Monoclinic MgSn2HgS4 from first principles

This crystal was modelled from MgSn2HgSe4 (P2/m) by replacing Se by S.

How was it computed?
The geometry is from PBEsol (VASP, 450 eV cutoff) under symmetry constraints. Values from the machine-learned potential PET-OMAD-S follow a separate relaxation.

Computing times, on virtual CPUs of a shared Intel Xeon server
Method | k-points | One run
PBEsol (VASP) | 6×9×6 | 4.7 min on 1 CPU
r2SCAN (VASP) | 6×9×6 | 4.1 min on 2 CPUs
TASK (VASP) | 6×9×6 | 21 min on 2 CPUs
PET-OMAD-S | n/a | under 1 s on 1 CPU
One run is the wall time to compute the 8-atom cell from scratch, at fixed geometry with those k-points, plus any analysis of its bands, orbitals and charges, which differs between methods.

The formation energy's elemental references include the S8 molecule. The thermal expansion is from quasi-harmonic theory to first order, for the perfect crystal. Against 85 measured crystals, PBEsol's mean coefficient was typically 8% off in insulators and 12% in metals, mostly too low, and one time in ten a quarter off or more. The phonons were computed in supercells, with k-meshes of their own and a smearing of 0.3 eV. The heat capacity is that of harmonic phonons and any free electrons at the static lattice, with the work of expansion. Against 97 measured crystals, PBEsol's heat capacity was typically 1.5% off, and one time in ten 5% or more.

What does the calculation predict?
Property | Method and value
Formation energy (eV/atom) | PBEsol gives −0.577, PET-OMAD-S gives −0.601
Volume per atom (Å³) | PBEsol gives 21.38, PET-OMAD-S gives 21.20
Mean linear thermal expansion coefficient at 300 K (10⁻⁶/K) | PBEsol gives 23.8
Heat capacity at constant pressure at 300 K (J/(K·mol of atoms)) | PBEsol gives 25.4

It has no band gap in PBEsol, and the states at the Fermi level are mainly S p and Sn s.

What is known of its stability?
At 0 K, PBEsol finds no imaginary vibration at the zone centre, though r2SCAN in the program VASP finds it unstable, with imaginary vibration in a supercell of 16 atoms (down to 44i cm⁻¹).

Where are the atoms?
{"space_group": "P2/m (No. 10)", "abc_angstrom": [6.721, 3.917, 6.929], "angles": [90, 110.3, 90], "sites": [["Mg", "1a", 0, 0, 0], ["S", "2m", 0.2385, 0, 0.76], ["S", "2n", 0.2329, 0.5, 0.226], ["Sn", "1e", 0.5, 0.5, 0], ["Sn", "1g", 0.5, 0, 0.5], ["Hg", "1f", 0, 0.5, 0.5]]}